Relaxed structures: Cd3Hg2Zn2S7

In Cd3Hg2Zn2S7, one Hg atom in 6 (site 1 of 2) was replaced by Al, Ga or Bi. All runs used one cell of 42 atoms, in which the atoms and the lattice relaxed.

Cd3Hg2Zn2S7 (Cm), relaxed in r2SCAN:
{"group": "Cm", "cell": {"a": 7.017, "b": 4.052, "c": 23.589, "beta": 95.69}, "sites": [["Cd", "2a", 0.074, 0.5, 0.7221], ["Cd", "2a", 0.2901, 0, 0.8703], ["Cd", "2a", 0.4245, 0, 0.2736], ["Hg", "2a", 0.1413, 0, 0.4239], ["Hg", "2a", 0.3581, 0.5, 0.5742], ["S", "2a", 0.0355, 0, 0.1065], ["S", "2a", 0.11, 0.5, 0.8299], ["S", "2a", 0.1772, 0, 0.5316], ["S", "2a", 0.2446, 0.5, 0.2338], ["S", "2a", 0.3262, 0, 0.9784], ["S", "2a", 0.3941, 0.5, 0.6823], ["S", "2a", 0.4604, 0, 0.3812], ["Zn", "2a", 0.0024, 0, 0.0072], ["Zn", "2a", 0.2116, 0.5, 0.1349]]}

Cd3Hg2Zn2S7 (Cm), relaxed in PBEsol:
{"group": "Cm", "cell": {"a": 6.964, "b": 4.021, "c": 23.366, "beta": 95.71}, "sites": [["Cd", "2a", 0.074, 0.5, 0.722], ["Cd", "2a", 0.29, 0, 0.87], ["Cd", "2a", 0.4246, 0, 0.2738], ["Hg", "2a", 0.1413, 0, 0.4239], ["Hg", "2a", 0.358, 0.5, 0.5741], ["S", "2a", 0.0356, 0, 0.1066], ["S", "2a", 0.1099, 0.5, 0.8298], ["S", "2a", 0.1772, 0, 0.5317], ["S", "2a", 0.2448, 0.5, 0.2343], ["S", "2a", 0.3261, 0, 0.9782], ["S", "2a", 0.394, 0.5, 0.6822], ["S", "2a", 0.4605, 0, 0.3816], ["Zn", "2a", 0.0023, 0, 0.0068], ["Zn", "2a", 0.2116, 0.5, 0.1349]]}

Al substituting for Hg (site 1 of 2) in Cd3Hg2Zn2S7 (Cm), 1 in 6, relaxed in r2SCAN:
42
Lattice="6.0563 -3.4966 0.0003 6.0559 3.4959 0.0002 -2.0178 1.165 23.4637" pbc="T T T"
S 2.019 1.167 0.485
S 6.058 1.164 0.496
S 10.092 1.164 0.486
Cd 2.019 1.167 3.031
Cd 6.058 1.164 3.049
Cd 10.092 1.164 3.032
S 2.024 -1.162 3.992
S 6.056 -1.172 3.993
S 4.034 2.332 3.992
Cd 2.039 -1.154 6.527
Cd 6.057 -1.189 6.527
Cd 4.018 2.341 6.527
S 4.063 0.014 7.488
S 8.051 0.013 7.487
S 6.057 3.466 7.488
Hg 4.088 0.029 10.019
Hg 8.023 0.029 10.018
Hg 6.056 3.437 10.019
S 4.037 -2.331 10.969
S 2.019 1.166 10.969
S 6.056 1.165 11.375
Hg 4.037 -2.331 13.465
Hg 2.019 1.166 13.465
Al 6.056 1.165 13.643
S 6.056 -0.961 14.463
S 4.215 2.228 14.463
S 7.897 2.228 14.463
Cd 6.056 -1.123 17.018
Cd 4.075 2.309 17.019
Cd 8.038 2.309 17.018
S 0.001 0.036 17.945
S 4.007 -0.019 17.945
S 8.106 -0.019 17.945
Zn 0.001 0.008 20.284
Zn 4.031 -0.005 20.284
Zn 8.083 -0.005 20.284
S 4.039 -2.332 20.946
S 2.02 1.165 20.946
S 6.057 1.165 20.926
Zn 2.022 1.166 23.288
Zn 6.055 1.165 23.275
Zn 10.095 1.162 23.289

Al substituting for Hg (site 1 of 2) in Cd3Hg2Zn2S7 (Cm), 1 in 6, relaxed in PBEsol:
42
Lattice="6.0116 -3.4708 0.0005 6.011 3.4697 0.0003 -2.0024 1.1561 23.2416" pbc="T T T"
S 2.004 1.158 0.487
S 6.014 1.155 0.498
S 10.018 1.154 0.488
Cd 2.004 1.158 3.01
Cd 6.013 1.155 3.027
Cd 10.018 1.155 3.01
S 2.01 -1.154 3.959
S 6.011 -1.164 3.96
S 4.005 2.315 3.959
Cd 6.012 -1.181 6.469
Cd 2.024 -1.146 6.468
Cd 3.988 2.324 6.468
S 4.033 0.013 7.42
S 7.992 0.013 7.419
S 6.012 3.441 7.42
Hg 4.047 0.023 9.925
Hg 7.974 0.023 9.924
Hg 6.011 3.424 9.925
S 4.007 -2.314 10.869
S 2.004 1.157 10.868
S 6.011 1.156 11.215
Hg 4.008 -2.314 13.348
Hg 2.004 1.157 13.347
Al 6.011 1.156 13.491
S 6.011 -0.972 14.316
S 4.169 2.22 14.316
S 7.854 2.22 14.316
Cd 6.012 -1.112 16.854
Cd 4.047 2.29 16.854
Cd 7.976 2.29 16.854
S 0.001 0.037 17.766
S 3.976 -0.02 17.766
S 8.048 -0.02 17.767
Zn 0.002 0.007 20.096
Zn 4.002 -0.005 20.096
Zn 8.023 -0.005 20.096
S 4.009 -2.315 20.747
S 2.006 1.156 20.747
S 6.012 1.156 20.727
Zn 2.008 1.157 23.08
Zn 6.011 1.156 23.066
Zn 10.021 1.152 23.08

Ga substituting for Hg (site 1 of 2) in Cd3Hg2Zn2S7 (Cm), 1 in 6, relaxed in r2SCAN:
42
Lattice="6.0617 -3.4997 0.0004 6.0613 3.499 0.0002 -2.0195 1.166 23.4589" pbc="T T T"
S 2.021 1.168 0.487
S 6.063 1.165 0.496
S 10.101 1.165 0.487
Cd 2.021 1.167 3.033
Cd 6.063 1.165 3.049
Cd 10.102 1.165 3.033
S 2.025 -1.163 3.991
S 6.061 -1.173 3.991
S 4.038 2.334 3.991
Cd 2.039 -1.157 6.526
Cd 6.062 -1.188 6.526
Cd 4.024 2.342 6.526
S 4.064 0.012 7.483
S 8.06 0.012 7.482
S 6.062 3.473 7.483
Hg 4.089 0.028 10.015
Hg 8.033 0.028 10.014
Hg 6.061 3.443 10.015
S 4.041 -2.333 10.969
S 2.021 1.166 10.969
S 6.062 1.166 11.336
Hg 4.041 -2.333 13.463
Hg 2.02 1.167 13.463
Ga 6.061 1.166 13.636
S 6.062 -0.99 14.462
S 4.194 2.244 14.462
S 7.929 2.244 14.462
Cd 6.062 -1.131 17.019
Cd 4.072 2.314 17.019
Cd 8.051 2.314 17.019
S 0.001 0.03 17.944
S 4.015 -0.016 17.944
S 8.109 -0.016 17.944
Zn 0.001 0.006 20.283
Zn 4.036 -0.005 20.283
Zn 8.089 -0.004 20.283
S 4.042 -2.334 20.943
S 2.022 1.166 20.943
S 6.062 1.166 20.926
Zn 2.023 1.167 23.285
Zn 6.061 1.166 23.273
Zn 10.104 1.163 23.285

Ga substituting for Hg (site 1 of 2) in Cd3Hg2Zn2S7 (Cm), 1 in 6, relaxed in PBEsol:
42
Lattice="6.0171 -3.474 0.0005 6.0165 3.4729 0.0003 -2.0042 1.1571 23.234" pbc="T T T"
S 2.006 1.159 0.489
S 6.019 1.156 0.498
S 10.027 1.156 0.489
Cd 2.006 1.159 3.012
Cd 6.019 1.156 3.027
Cd 10.028 1.156 3.012
S 2.011 -1.155 3.957
S 6.017 -1.164 3.958
S 4.009 2.317 3.957
Cd 6.018 -1.179 6.467
Cd 2.024 -1.148 6.467
Cd 3.995 2.325 6.467
S 4.034 0.011 7.414
S 8.002 0.011 7.414
S 6.018 3.448 7.414
Hg 4.049 0.022 9.921
Hg 7.984 0.022 9.92
Hg 6.017 3.429 9.921
S 4.011 -2.316 10.867
S 2.006 1.158 10.867
S 6.017 1.157 11.176
Hg 4.011 -2.316 13.346
Hg 2.006 1.158 13.346
Ga 6.017 1.157 13.482
S 6.017 -0.999 14.313
S 4.15 2.235 14.313
S 7.884 2.235 14.313
Cd 6.017 -1.121 16.851
Cd 4.044 2.296 16.851
Cd 7.99 2.296 16.851
S 0.001 0.031 17.763
S 3.985 -0.017 17.763
S 8.05 -0.017 17.763
Zn 0.002 0.006 20.091
Zn 4.007 -0.005 20.091
Zn 8.029 -0.005 20.091
S 4.013 -2.318 20.741
S 2.008 1.157 20.741
S 6.018 1.157 20.724
Zn 2.009 1.157 23.073
Zn 6.017 1.157 23.062
Zn 10.03 1.154 23.073

Bi substituting for Hg (site 1 of 2) in Cd3Hg2Zn2S7 (Cm), 1 in 6, relaxed in r2SCAN:
42
Lattice="6.0705 -3.5048 0.0004 6.0702 3.5043 0.0002 -2.0222 1.1675 23.9329" pbc="T T T"
S 4.047 -2.337 0.524
S 2.024 1.168 0.524
S 6.071 1.168 0.52
Cd 4.047 -2.337 3.075
Cd 2.024 1.168 3.075
Cd 6.071 1.168 3.068
S 6.071 -1.167 4.016
S 4.049 2.335 4.016
S 8.092 2.335 4.016
Cd 6.071 -1.158 6.555
Cd 4.056 2.331 6.555
Cd 8.085 2.33 6.555
S 0.001 0.012 7.497
S 4.037 -0.007 7.497
S 8.105 -0.007 7.497
Hg 0.001 0.033 10.03
Hg 4.019 -0.017 10.03
Hg 8.122 -0.017 10.031
S 6.071 1.168 10.965
S 4.048 -2.337 11.153
S 2.024 1.168 11.153
Hg 4.047 -2.336 13.66
Hg 2.023 1.168 13.659
Bi 6.071 1.167 13.84
S 6.071 -1.222 14.981
S 2.071 -1.142 14.981
S 4.001 2.363 14.98
Cd 6.071 -1.158 17.539
Cd 4.057 2.33 17.538
Cd 8.085 2.33 17.539
S 0.001 0.007 18.457
S 4.041 -0.004 18.458
S 8.102 -0.005 18.458
Zn 0.001 0 20.797
Zn 4.047 -0.001 20.797
Zn 8.096 -0.002 20.797
S 4.048 -2.337 21.449
S 2.024 1.167 21.449
S 6.072 1.167 21.446
Zn 4.048 -2.336 23.792
Zn 2.024 1.167 23.792
Zn 6.072 1.167 23.79

Bi substituting for Hg (site 1 of 2) in Cd3Hg2Zn2S7 (Cm), 1 in 6, relaxed in PBEsol:
42
Lattice="6.0289 -3.4808 0.0006 6.0284 3.4799 0.0003 -2.0078 1.1592 23.6607" pbc="T T T"
S 4.019 -2.321 0.523
S 2.01 1.16 0.523
S 6.029 1.159 0.519
Cd 6.03 1.159 3.044
Cd 4.02 -2.321 3.05
Cd 2.01 1.16 3.05
S 6.029 -1.159 3.979
S 4.022 2.318 3.978
S 8.037 2.318 3.979
Cd 6.03 -1.152 6.493
Cd 4.028 2.315 6.493
Cd 8.031 2.314 6.493
S 0.001 0.01 7.424
S 4.011 -0.006 7.424
S 8.048 -0.007 7.425
Hg 0.001 0.039 9.932
Hg 3.986 -0.02 9.933
Hg 8.072 -0.02 9.934
S 6.029 1.159 10.852
S 4.02 -2.321 11.026
S 2.011 1.159 11.026
Hg 4.02 -2.32 13.513
Hg 2.009 1.16 13.513
Bi 6.029 1.159 13.66
S 6.029 -1.245 14.787
S 2.083 -1.119 14.787
S 3.947 2.362 14.786
Cd 6.03 -1.151 17.323
Cd 4.028 2.315 17.322
Cd 8.03 2.314 17.323
S 0.001 0.006 18.226
S 4.014 -0.004 18.227
S 8.045 -0.005 18.227
Zn 0.001 -0.001 20.556
Zn 4.02 -0.001 20.556
Zn 8.04 -0.002 20.556
S 4.021 -2.321 21.197
S 2.011 1.159 21.197
S 6.031 1.158 21.195
Zn 4.021 -2.321 23.53
Zn 2.011 1.158 23.53
Zn 6.031 1.158 23.529
